Crystal record: Mn2NAs (P-6m2)

This crystal was built from Mn2PAs (P-6m2; itself made from MnAs by substitution) by replacing P by N.

How was it computed?
The geometry is from PBEsol (GPAW, 850 eV cutoff) under symmetry constraints. Single-point runs followed with r2SCAN (VASP). Values from the machine-learned potential SevenNet-l3i5 follow a separate relaxation.

Computing times, on virtual CPUs of a shared server
Method | k-points | One run
PBEsol (GPAW) | 12×12×7 | 2.5 min on 2 CPUs
r2SCAN (VASP) | 12×12×7 | not given
SevenNet-l3i5 | n/a | under 1 s on 1 CPU
One run is the wall time to compute the 4-atom cell from scratch, at fixed geometry with those k-points, plus any analysis of its bands, orbitals and charges, which differs between methods.

The cell's proportions changed by 36% as it relaxed. The formation energy's elemental references include antiferromagnetic fcc Mn. Bulk Mn2NAs was computed with parallel spins. At its relaxed geometry under PBEsol, one antiparallel start ends about 25 meV per magnetic atom higher, and no other order was tried.

Where are the atoms?
data_Mn2NAs
_symmetry_space_group_name_H-M 'P-6m2'
_symmetry_Int_Tables_number 187
_cell_length_a 2.819
_cell_length_b 2.819
_cell_length_c 6.026
_cell_angle_alpha 90
_cell_angle_beta 90
_cell_angle_gamma 120
loop_
_atom_site_label
_atom_site_fract_x
_atom_site_fract_y
_atom_site_fract_z
N1 0.6667 0.3333 0.5
Mn1 0 0 0.3053
As1 0.3333 0.6667 0

What does the calculation predict?
Property | PBEsol | SevenNet-l3i5 | r2SCAN
Formation energy (eV/atom) | −0.144 | −0.158 | n/a
Spin moment per atom (μB) | 0.49 | n/a | 1.00
Volume per atom (Å³) | 10.36 | 11.13 | n/a
Bulk modulus (GPa) | n/a | 277 | n/a

It has no band gap in PBEsol, and the states at the Fermi level are mainly Mn d. In VASP, PBEsol gives a formation energy of −0.211 eV/atom.

What is known of its stability?
At 0 K, SevenNet-l3i5 finds it unstable, with imaginary vibration at the zone centre (down to 279i cm⁻¹).